Relaxed structures: Ba3Y4O9

The amount of La in Ba3Y4O9 was varied, by putting it in place of one Ba atom (site 3 of 3) in cells of 48 and 32 atoms. In each cell the atoms and the lattice relaxed.

La substituting for Ba (site 3 of 3) in Ba3Y4O9 (R3), 11.1% La, spin-polarized, relaxed in HSE06:
48
Lattice="-3.0465 -1.7544 -8.501 -9.1053 5.2532 -0.0104 9.0974 5.2395 0.0204" pbc="T T T"
Ba -12.096 3.494 -8.506
Y -3.048 5.148 -7.65
Y -0.062 0.021 -7.628
Y 3.063 5.319 -7.645
Ba 3.001 1.766 -6.695
Ba -0.062 6.988 -6.562
O -6.573 1.805 -6.431
O 1.723 4.049 -6.383
O -1.305 4.727 -6.378
O -7.342 4.771 -6.361
O -0.638 1.748 -6.313
O -4.189 3.731 -6.315
O -10.447 3.998 -6.343
O 4.798 4.96 -6.26
O -3.529 6.926 -6.318
La -3.025 1.731 -5.668
Y -6.043 3.496 -5.064
Y -0.001 3.495 -5.065
Y 6.004 3.474 -5.033
Ba -9.08 5.207 -4.229
Ba -2.928 5.279 -4.202
Ba 2.883 5.265 -4.195
O -4.646 2.198 -3.784
O -1.766 2.835 -3.782
O 6.429 5.24 -3.666
O 1.297 2.458 -3.546
O -5.622 5.111 -3.475
O 0.079 5.151 -3.534
O -1.821 7.637 -3.509
O 1.57 8 -3.502
O 4.41 3.101 -3.422
Y 3.017 1.748 -2.353
Y -3.023 1.715 -2.316
Y -0.023 7.027 -2.34
Y -3.003 8.763 -1.855
Y -6.126 3.516 -1.835
Y 0.021 3.506 -1.841
O -1.846 2.981 -0.811
O 0.48 5.377 -0.782
O 1.507 2.379 -0.705
O 4.42 7.501 -0.733
O 4.406 2.848 -0.561
O -5.775 5.305 -0.586
O 6.397 5.321 -0.601
O -1.666 7.468 -0.612
O 1.291 8.134 -0.551
Ba 3.004 5.228 0
Ba -3.125 5.269 -0.018

La substituting for Ba (site 3 of 3) in Ba3Y4O9 (R3), 11.1% La, spin-polarized, relaxed in PBEsol:
48
Lattice="-3.0307 -1.7436 -8.4644 -9.0492 5.2212 -0.0136 9.0416 5.2081 0.0231" pbc="T T T"
Ba -12.017 3.473 -8.473
Y -0.068 0.022 -7.589
Y -3.034 5.107 -7.619
Y 3.05 5.292 -7.603
Ba 2.986 1.759 -6.698
Ba -0.064 6.945 -6.564
O -6.538 1.799 -6.394
O 1.716 4.019 -6.358
O -1.291 4.698 -6.359
O -0.647 1.734 -6.28
O -4.158 3.702 -6.281
O -10.384 3.971 -6.313
O -7.296 4.753 -6.339
O -3.508 6.88 -6.301
O 4.769 4.93 -6.227
La -3.004 1.712 -5.635
Y 5.958 3.446 -5.014
Y -6.007 3.489 -5.046
Y 0.006 3.469 -5.047
Ba -9.024 5.171 -4.211
Ba -2.901 5.244 -4.186
Ba 2.856 5.235 -4.177
O -1.755 2.822 -3.755
O -4.635 2.186 -3.743
O 6.399 5.212 -3.651
O 1.282 2.417 -3.532
O -5.566 5.087 -3.458
O 0.078 5.123 -3.527
O -1.813 7.59 -3.499
O 1.54 7.986 -3.49
O 4.369 3.108 -3.405
Y -3.007 1.703 -2.296
Y 3.004 1.739 -2.337
Y -0.026 6.986 -2.329
Y -6.075 3.485 -1.838
Y 0.012 3.479 -1.842
Y 6.063 3.494 -1.846
O -1.846 2.98 -0.799
O 0.489 5.341 -0.783
O 1.486 2.351 -0.699
O 4.385 7.447 -0.7
O 4.383 2.822 -0.559
O -5.749 5.26 -0.573
O 6.372 5.284 -0.587
O -1.661 7.426 -0.609
O 1.274 8.099 -0.556
Ba -3.111 5.243 -0.024
Ba 2.991 5.193 0

La substituting for Ba (site 3 of 3) in Ba3Y4O9 (R3), 11.1% La, spin-polarized, relaxed in r2SCAN:
48
Lattice="-3.0553 -1.757 -8.5174 -9.1213 5.2625 -0.0144 9.1147 5.2511 0.0228" pbc="T T T"
Ba -12.121 3.497 -8.529
Y -3.055 5.155 -7.667
Y 3.071 5.33 -7.653
Y -0.066 0.021 -7.644
Ba 3.006 1.77 -6.685
Ba -0.059 7 -6.576
O -6.574 1.804 -6.433
O -10.469 4.013 -6.359
O 1.72 4.063 -6.395
O -1.313 4.729 -6.39
O -7.36 4.772 -6.386
O -0.637 1.752 -6.328
O -4.196 3.739 -6.326
O 4.807 4.965 -6.272
O -3.526 6.938 -6.335
La -3.024 1.73 -5.689
Y -6.057 3.508 -5.08
Y 0 3.501 -5.077
Y 6.015 3.48 -5.046
Ba -9.092 5.206 -4.235
Ba -2.931 5.29 -4.21
Ba 2.887 5.279 -4.198
O -4.671 2.231 -3.755
O -1.763 2.836 -3.781
O 6.421 5.258 -3.673
O 1.306 2.464 -3.56
O -5.649 5.135 -3.502
O 0.074 5.168 -3.55
O -1.812 7.667 -3.525
O 1.558 8.027 -3.52
O 4.42 3.098 -3.438
Y 3.025 1.753 -2.355
Y -3.034 1.721 -2.314
Y -0.024 7.044 -2.343
Y -6.128 3.517 -1.854
Y 0.017 3.509 -1.851
Y 6.11 3.521 -1.851
O -1.841 2.978 -0.804
O 0.469 5.379 -0.781
O 1.503 2.382 -0.703
O 4.434 7.537 -0.708
O 4.414 2.846 -0.569
O -5.794 5.311 -0.595
O 6.393 5.329 -0.598
O -1.665 7.497 -0.612
O 1.306 8.134 -0.56
Ba 3.018 5.241 -0.002
Ba -3.126 5.279 -0.024

La substituting for Ba (site 3 of 3) in Ba3Y4O9 (R3), 11.1% La, spin-polarized, relaxed in r2SCAN+D3(BJ):
48
Lattice="-3.0439 -1.7505 -8.489 -9.0917 5.245 -0.0133 9.0858 5.2348 0.0202" pbc="T T T"
Y -0.064 0.021 -7.617
Y -3.046 5.139 -7.642
Y 3.062 5.316 -7.629
Ba 2.999 1.77 -6.656
Ba -0.059 6.977 -6.529
O -6.555 1.8 -6.409
O 1.715 4.053 -6.376
O -1.312 4.711 -6.367
O -7.333 4.763 -6.366
O -0.64 1.75 -6.313
O -4.185 3.723 -6.313
O -10.434 4.003 -6.332
O 4.793 4.952 -6.252
O -3.514 6.912 -6.312
La -3.014 1.724 -5.68
Y -6.036 3.501 -5.064
Y 0.003 3.49 -5.065
Y 5.995 3.468 -5.033
Ba -9.058 5.196 -4.214
Ba -2.928 5.27 -4.188
Ba 2.879 5.261 -4.18
O -1.745 2.827 -3.757
O -4.651 2.228 -3.743
O 6.404 5.237 -3.657
O 1.307 2.447 -3.558
O -5.621 5.121 -3.492
O 0.086 5.157 -3.548
O -1.805 7.635 -3.519
O 1.551 8.006 -3.517
O 4.401 3.089 -3.435
Y -3.022 1.714 -2.305
Y 3.017 1.748 -2.347
Y -0.021 7.022 -2.337
Y 0.014 3.495 -1.851
Y -6.105 3.506 -1.847
Y 6.09 3.511 -1.848
O -1.835 2.973 -0.795
O 0.461 5.359 -0.781
O 1.49 2.371 -0.701
O 4.42 7.507 -0.708
O 4.395 2.844 -0.572
O -5.772 5.293 -0.593
O 6.382 5.31 -0.593
O -1.663 7.475 -0.612
O 1.303 8.105 -0.561
Ba -9.037 5.24 -0.014
Ba 3.004 5.226 -0.011
Ba -3.11 5.259 -0.027

La substituting for Ba (site 3 of 3) in Ba3Y4O9 (R3), 16.7% La, spin-polarized, relaxed in HSE06:
32
Lattice="6.0485 0 0 -3.0243 5.2382 0 -3.0243 -1.7461 16.9999" pbc="T T T"
Y 3.024 1.746 0.807
O 1.887 0.236 2.14
O -1.148 1.516 2.14
O 2.285 3.486 2.14
La 0 3.492 2.792
Y 0 0 3.376
Ba 3.024 1.746 4.323
O 0.247 1.756 4.76
O -1.627 4.146 4.76
O 1.38 4.574 4.76
Y 0 3.492 6.237
Y 0 0 6.607
O 4.416 -0.778 7.817
O 0.142 1.803 7.817
O -1.534 4.214 7.817
Ba -3.024 1.746 8.511
Y 0 3.492 9.37
Ba 0 0 10.485
O 2.623 -0.005 10.654
O -1.307 2.274 10.654
O 1.709 2.969 10.654
Y -3.024 1.746 11.974
Ba 0 3.492 12.79
O -1.795 0.575 13.49
O 1.396 1.267 13.49
O -2.625 3.396 13.49
Y 0 0 14.611
Y -3.024 1.746 15.188
O 0.472 -1.628 16.307
O -1.646 0.405 16.307
O 1.173 1.223 16.307
Ba 0 3.492 16.95

La substituting for Ba (site 3 of 3) in Ba3Y4O9 (R3), 16.7% La, spin-polarized, relaxed in PBEsol:
32
Lattice="6.0121 0 0 -3.006 5.2066 0 -3.006 -1.7355 16.9234" pbc="T T T"
Y 3.006 1.736 0.81
O 1.879 0.239 2.139
O -1.147 1.507 2.139
O 2.274 3.46 2.139
La 0 3.471 2.787
Y 0 0 3.35
Ba 3.006 1.736 4.298
O 0.249 1.744 4.748
O -1.62 4.119 4.748
O 1.372 4.55 4.748
Y 0 3.471 6.217
Y 0 0 6.549
O 4.382 -0.742 7.791
O 0.172 1.783 7.791
O -1.548 4.166 7.791
Ba -3.006 1.736 8.472
Y 0 3.471 9.33
Ba 0 0 10.349
O 2.597 0.003 10.596
O -1.301 2.247 10.596
O 1.71 2.957 10.596
Y -3.006 1.736 11.924
Ba 0 3.471 12.724
O -1.802 0.549 13.437
O 1.376 1.286 13.437
O -2.58 3.372 13.437
Y 0 0 14.546
Y -3.006 1.736 15.125
O 0.469 -1.62 16.244
O -1.638 0.403 16.244
O 1.168 1.216 16.244
Ba 0 3.471 16.874

La substituting for Ba (site 3 of 3) in Ba3Y4O9 (R3), 16.7% La, spin-polarized, relaxed in r2SCAN:
32
Lattice="6.0615 0 0 -3.0308 5.2494 0 -3.0308 -1.7498 17.0277" pbc="T T T"
Y 3.031 1.75 0.814
O 1.887 0.243 2.14
O -1.154 1.513 2.14
O 2.298 3.494 2.14
La 0 3.5 2.78
Y 0 0 3.378
Ba 3.031 1.75 4.331
O 0.24 1.758 4.77
O -1.628 4.163 4.77
O 1.388 4.578 4.77
Y 0 3.5 6.246
Y 0 0 6.608
O 4.428 -0.779 7.831
O 0.142 1.804 7.831
O -1.539 4.224 7.831
Ba -3.031 1.75 8.52
Y 0 3.5 9.385
Ba 0 0 10.513
O 2.64 -0.007 10.675
O -1.314 2.29 10.675
O 1.705 2.966 10.675
Y -3.031 1.75 11.991
Ba 0 3.5 12.814
O -1.788 0.586 13.509
O 1.402 1.255 13.509
O -2.644 3.408 13.509
Y 0 0 14.639
Y -3.031 1.75 15.212
O 0.461 -1.636 16.34
O -1.647 0.419 16.34
O 1.186 1.217 16.34
Ba 0 3.5 16.976

La substituting for Ba (site 3 of 3) in Ba3Y4O9 (R3), 16.7% La, spin-polarized, relaxed in r2SCAN+D3(BJ):
32
Lattice="6.0422 0 0 -3.0211 5.2327 0 -3.0211 -1.7442 16.9805" pbc="T T T"
Y 3.021 1.744 0.815
O 1.879 0.243 2.132
O -1.15 1.506 2.132
O 2.292 3.484 2.132
La 0 3.488 2.766
Y 0 0 3.367
Ba 3.021 1.744 4.321
O 0.239 1.753 4.756
O -1.622 4.149 4.756
O 1.383 4.563 4.756
Y 0 3.488 6.229
Y 0 0 6.586
O 4.415 -0.774 7.811
O 0.143 1.796 7.811
O -1.537 4.211 7.811
Ba -3.021 1.744 8.492
Y 0 3.488 9.358
Ba 0 0 10.491
O 2.631 -0.006 10.645
O -1.31 2.281 10.645
O 1.7 2.958 10.645
Y -3.021 1.744 11.957
Ba 0 3.488 12.778
O -1.781 0.582 13.469
O 1.395 1.251 13.469
O -2.635 3.399 13.469
Y 0 0 14.601
Y -3.021 1.744 15.169
O 0.458 -1.634 16.298
O -1.644 0.42 16.298
O 1.186 1.213 16.298
Ba 0 3.488 16.929
